Relaxed structures: InP

In InP, a fraction x of the In atoms was replaced by B. Every composition used one cell of 8 atoms with 4 of these sites, and the atoms and the lattice relaxed.

InP (F-43m), relaxed in rSCAN (VASP):
{"group": "F-43m", "cell": {"a": 5.898}, "sites": [["In", "4a", 0, 0, 0], ["P", "4c", 0.25, 0.25, 0.25]]}

InP (F-43m), relaxed in BLYP (SIESTA):
{"group": "F-43m", "cell": {"a": 6.106}, "sites": [["In", "4a", 0, 0, 0], ["P", "4c", 0.25, 0.25, 0.25]]}

In3BP4 (P-43m), relaxed in PBE (VASP):
{"group": "P-43m", "cell": {"a": 5.599}, "sites": [["B", "1a", 0, 0, 0], ["In", "3c", 0, 0.5, 0.5], ["P", "4e", 0.213, 0.213, 0.213]]}

In3BP4 (P-43m), relaxed in rSCAN (VASP):
{"group": "P-43m", "cell": {"a": 5.557}, "sites": [["B", "1a", 0, 0, 0], ["In", "3c", 0, 0.5, 0.5], ["P", "4e", 0.2143, 0.2143, 0.2143]]}

In3BP4 (P-43m), relaxed in BLYP (SIESTA):
{"group": "P-43m", "cell": {"a": 5.74}, "sites": [["B", "1a", 0, 0, 0], ["In", "3c", 0, 0.5, 0.5], ["P", "4e", 0.2142, 0.2142, 0.2142]]}

InBP2 (P-4m2), relaxed in rSCAN (VASP):
{"group": "P-4m2", "cell": {"a": 3.578, "c": 5.558}, "sites": [["B", "1c", 0.5, 0.5, 0.5], ["In", "1a", 0, 0, 0], ["P", "2g", 0, 0.5, 0.6899]]}

InBP2 (P-4m2), relaxed in BLYP (SIESTA):
{"group": "P-4m2", "cell": {"a": 3.698, "c": 5.691}, "sites": [["B", "1c", 0.5, 0.5, 0.5], ["In", "1a", 0, 0, 0], ["P", "2g", 0, 0.5, 0.6914]]}

InB3P4 (P-43m), relaxed in rSCAN (VASP):
{"group": "P-43m", "cell": {"a": 4.912}, "sites": [["B", "3d", 0, 0, 0.5], ["In", "1b", 0.5, 0.5, 0.5], ["P", "4e", 0.2242, 0.2242, 0.7758]]}

InB3P4 (P-43m), relaxed in BLYP (SIESTA):
{"group": "P-43m", "cell": {"a": 5.046}, "sites": [["B", "3d", 0, 0, 0.5], ["In", "1b", 0.5, 0.5, 0.5], ["P", "4e", 0.225, 0.225, 0.775]]}

BP (F-43m), relaxed in rSCAN (VASP):
{"group": "F-43m", "cell": {"a": 4.526}, "sites": [["B", "4a", 0, 0, 0], ["P", "4c", 0.25, 0.25, 0.25]]}

BP (F-43m), relaxed in BLYP (SIESTA):
{"group": "F-43m", "cell": {"a": 4.641}, "sites": [["B", "4a", 0, 0, 0], ["P", "4c", 0.25, 0.25, 0.25]]}
